CaMg7Ge4 (P-43m)

This crystal was modelled from Mg2Si (Fm-3m) by replacing 12.5% of the Mg by Ca in an ordered pattern, then replacing Si by Ge.

Structure relaxed by PBE in the program VASP. Also run on that structure: the hybrid HSEsol (VASP). Relaxed separately: the machine-learned potential PET-OMAD-S+D3(BJ).

Computing times, on virtual CPUs of a shared server
Method | k-points | One run
PBE (VASP) | 4×4×4 | 98 s on 1 CPU
HSEsol (VASP) | 2×2×2 | 2.3 min on 1 CPU
PET-OMAD-S+D3(BJ) | n/a | under 1 s on 1 CPU
One run is the wall time to compute the 12-atom cell from scratch, at fixed geometry with those k-points, plus any analysis of its bands, orbitals and charges, which differs between methods.

{"space_group": "P-43m (No. 215)", "abc_angstrom": [6.521, 6.521, 6.521], "angles": [90, 90, 90], "sites": [["Ca", "1a", 0, 0, 0], ["Mg", "3c", 0, 0.5, 0.5], ["Mg", "1b", 0.5, 0.5, 0.5], ["Mg", "3d", 0, 0, 0.5], ["Ge", "4e", 0.2554, 0.2554, 0.7446]]}

Property | PBE | HSEsol | PET-OMAD-S+D3(BJ)
Band gap (eV) | 0.42 | 0.76 | n/a
Formation energy (eV/atom) | −0.303 | n/a | −0.334
Volume per atom (Å³) | 23.11 | n/a | 21.51
Bulk modulus (GPa) | n/a | n/a | 53
Highest TO phonon at Γ (cm⁻¹) | 305 | n/a | 312

In PBE the gap is nearly direct; the valence edge is mainly Ge p; the conduction edge is mainly Mg s.

At 0 K, PBE finds no imaginary vibration at the zone centre.